Relaxed structures: WSnO4

In WSnO4, every W atom was replaced by Cr, Nb, Mo or Te. Each began in the structure of WSnO4, and the atoms and the lattice relaxed within its symmetry.

WSnO4 (P213), relaxed in PBEsol:
{"group": "P2_13", "cell": {"a": 7.309}, "sites": [["O", "4a", 0.1945, 0.3055, 0.6945], ["O", "12b", 0.0483, 0.3652, 0.279], ["Sn", "4a", 0.159, 0.659, 0.841], ["W", "4a", 0.1656, 0.8344, 0.3344]]}

WSnO4 (P213), relaxed in r2SCAN+rVV10:
{"group": "P2_13", "cell": {"a": 7.227}, "sites": [["O", "4a", 0.1966, 0.3034, 0.6966], ["O", "12b", 0.0518, 0.3702, 0.2801], ["Sn", "4a", 0.1545, 0.6545, 0.8455], ["W", "4a", 0.1624, 0.8376, 0.3376]]}

WSnO4 (P213), relaxed in HSE06:
{"group": "P2_13", "cell": {"a": 7.581}, "sites": [["O", "4a", 0.2018, 0.2982, 0.7018], ["O", "12b", 0.0454, 0.3536, 0.2665], ["Sn", "4a", 0.1766, 0.6766, 0.8234], ["W", "4a", 0.1656, 0.8344, 0.3344]]}

CrSnO4 (P213), relaxed in PBEsol:
{"group": "P2_13", "cell": {"a": 6.983}, "sites": [["Cr", "4a", 0.1753, 0.8247, 0.3247], ["O", "4a", 0.1878, 0.3122, 0.6878], ["O", "12b", 0.0301, 0.3539, 0.2871], ["Sn", "4a", 0.159, 0.659, 0.841]]}

CrSnO4 (P213), relaxed in r2SCAN+rVV10:
{"group": "P2_13", "cell": {"a": 6.933}, "sites": [["Cr", "4a", 0.1718, 0.8282, 0.3282], ["O", "4a", 0.1908, 0.3092, 0.6908], ["O", "12b", 0.0335, 0.3595, 0.2863], ["Sn", "4a", 0.1566, 0.6566, 0.8434]]}

CrSnO4 (P213), relaxed in HSE06:
{"group": "P2_13", "cell": {"a": 7.192}, "sites": [["Cr", "4a", 0.1753, 0.8247, 0.3247], ["O", "4a", 0.1953, 0.3047, 0.6953], ["O", "12b", 0.0264, 0.3484, 0.2771], ["Sn", "4a", 0.175, 0.675, 0.825]]}

NbSnO4 (P213), unstable to distortion according to a learned potential, relaxed in PBEsol:
{"group": "P2_13", "cell": {"a": 7.025}, "sites": [["Nb", "4a", 0.1706, 0.8294, 0.3294], ["O", "4a", 0.1732, 0.3268, 0.6732], ["O", "12b", 0.057, 0.3869, 0.2816], ["Sn", "4a", 0.1599, 0.6599, 0.8401]]}

NbSnO4 (P213), unstable to distortion according to a learned potential, relaxed in r2SCAN+rVV10:
{"group": "P2_13", "cell": {"a": 6.995}, "sites": [["Nb", "4a", 0.1701, 0.8299, 0.3299], ["O", "4a", 0.1732, 0.3268, 0.6732], ["O", "12b", 0.0585, 0.3886, 0.282], ["Sn", "4a", 0.1588, 0.6588, 0.8412]]}

NbSnO4 (P213), unstable to distortion according to a learned potential, relaxed in HSE06:
{"group": "P2_13", "cell": {"a": 7.116}, "sites": [["Nb", "4a", 0.1731, 0.8269, 0.3269], ["O", "4a", 0.1752, 0.3248, 0.6752], ["O", "12b", 0.0534, 0.3779, 0.281], ["Sn", "4a", 0.1694, 0.6694, 0.8306]]}

MoSnO4 (P213), relaxed in PBEsol:
{"group": "P2_13", "cell": {"a": 7.274}, "sites": [["Mo", "4a", 0.1667, 0.8333, 0.3333], ["O", "4a", 0.1937, 0.3063, 0.6937], ["O", "12b", 0.0466, 0.3643, 0.2802], ["Sn", "4a", 0.1591, 0.6591, 0.8409]]}

MoSnO4 (P213), relaxed in r2SCAN+rVV10:
{"group": "P2_13", "cell": {"a": 7.199}, "sites": [["Mo", "4a", 0.1633, 0.8367, 0.3367], ["O", "4a", 0.1961, 0.3039, 0.6961], ["O", "12b", 0.0503, 0.37, 0.2812], ["Sn", "4a", 0.1547, 0.6547, 0.8453]]}

TeSnO4 (P213), relaxed in PBEsol:
{"group": "P2_13", "cell": {"a": 7.397}, "sites": [["O", "4a", 0.1866, 0.3134, 0.6866], ["O", "12b", 0.0454, 0.3806, 0.2827], ["Sn", "4a", 0.1703, 0.6703, 0.8297], ["Te", "4a", 0.1706, 0.8294, 0.3294]]}

TeSnO4 (P213), relaxed in r2SCAN+rVV10:
{"group": "P2_13", "cell": {"a": 7.3}, "sites": [["O", "4a", 0.1884, 0.3116, 0.6884], ["O", "12b", 0.0488, 0.3831, 0.2819], ["Sn", "4a", 0.1634, 0.6634, 0.8366], ["Te", "4a", 0.1678, 0.8322, 0.3322]]}

TeSnO4 (P213), relaxed in HSE06:
{"group": "P2_13", "cell": {"a": 7.605}, "sites": [["O", "4a", 0.1928, 0.3072, 0.6928], ["O", "12b", 0.0424, 0.3674, 0.2717], ["Sn", "4a", 0.1821, 0.6821, 0.8179], ["Te", "4a", 0.1708, 0.8292, 0.3292]]}

CrSnO4 (P213), held on the lattice of WSnO4, relaxed in r2SCAN:
{"group": "P2_13", "cell": {"a": 7.361}, "sites": [["Cr", "4a", 0.1749, 0.8251, 0.3251], ["O", "4a", 0.198, 0.302, 0.698], ["O", "12b", 0.027, 0.344, 0.2721], ["Sn", "4a", 0.1837, 0.6837, 0.8163]]}

CrSnO4 (P213), held on the lattice of WSnO4, relaxed in PBEsol:
{"group": "P2_13", "cell": {"a": 7.311}, "sites": [["Cr", "4a", 0.1796, 0.8204, 0.3204], ["O", "4a", 0.1913, 0.3087, 0.6913], ["O", "12b", 0.0232, 0.3398, 0.2781], ["Sn", "4a", 0.1815, 0.6815, 0.8185]]}

CrSnO4 (P213), held on the lattice of WSnO4, relaxed in r2SCAN+rVV10:
{"group": "P2_13", "cell": {"a": 7.227}, "sites": [["Cr", "4a", 0.1745, 0.8255, 0.3255], ["O", "4a", 0.1953, 0.3047, 0.6953], ["O", "12b", 0.0284, 0.3495, 0.2774], ["Sn", "4a", 0.1754, 0.6754, 0.8246]]}

CrSnO4 (P213), held on the lattice of WSnO4, relaxed in HSE06:
{"group": "P2_13", "cell": {"a": 7.591}, "sites": [["Cr", "4a", 0.1748, 0.8252, 0.3252], ["O", "4a", 0.2045, 0.2955, 0.7045], ["O", "12b", 0.0236, 0.3339, 0.2606], ["Sn", "4a", 0.1984, 0.6984, 0.8016]]}
